Crystal record: MnCo5Ga6 (Cmmm)

MnCo5Ga6 was built from MnCo5Al6 (Cmmm) by replacing Al by Ga.

We optimised the atoms and lattice with plane-wave PBEsol, keeping the symmetry. For comparison we relaxed it with the machine-learned potential PET-OMat-S and r2SCAN.

Computing times, on virtual CPUs of a shared AMD EPYC server
Method | k-points | One run
PBEsol | 9×9×6 | 1.9 min on 2 CPUs
r2SCAN | 9×9×6 | 1.7 min on 2 CPUs
PET-OMat-S | n/a | under 1 s on 1 CPU
PBEsol+DMFT (w2dynamics) | 10×6×10 | not given
One run is the wall time to compute the 12-atom cell from scratch, at fixed geometry with those k-points, plus any analysis of its bands, orbitals and charges, which differs between methods. DMFT's k-points and times are for primitive cells, which can have fewer atoms, and one run covers its bands and all the iterations of its loop.

The formation energy's elemental references include antiferromagnetic fcc Mn. The density of states is a broadened average over interpolated bands, and can be 20% or more from the value at the Fermi level itself. Bulk MnCo5Ga6 was computed with parallel spins. At its relaxed geometry under PBEsol, the lower of two antiparallel starts ends within 15 meV per magnetic atom, so the true order is left open.

{"space_group": "Cmmm (No. 65)", "abc_angstrom": [4, 12.024, 5.79], "angles": [90, 90, 90], "sites": [["Ga", "4l", 0, 0.5, 0.2557], ["Ga", "8n", 0, 0.168, 0.2515], ["Mn", "2a", 0, 0, 0], ["Co", "2d", 0, 0, 0.5], ["Co", "4i", 0, 0.3341, 0], ["Co", "4j", 0, 0.3322, 0.5]]}

At 0 K, PET-OMat-S finds no imaginary vibration at the zone centre.

Property | PBEsol | PET-OMat-S | r2SCAN
Formation energy (eV/atom) | −0.281 | −0.222 | n/a
Spin moment per atom (μB) | 0.06 | n/a | 0.55
Volume per atom (Å³) | 11.60 | 12.14 | n/a
Bulk modulus (GPa) | n/a | 139 | n/a
Density of states within 0.4 eV of E_F (states/eV per atom) | 0.63 | n/a | 0.45

It has no band gap in PBEsol, and the states at the Fermi level are mainly Co d and Mn d. The hybrid HSE06 in a DFT program has no result, as its electronic state failed the program's own checks. Dynamical mean-field theory (PBEsol+DMFT in w2dynamics; U = 7.3 eV and J = 0.88 eV on Co d; U = 6 eV and J = 0.76 eV on Mn d) describes the paramagnet at 600 K. Such results depend on U and J. The paramagnet is a metal whose quasiparticles are damped, so its mass enhancement is rough. It has a mass enhancement of 2.0 and unscreened d moments of up to 1.4 μB.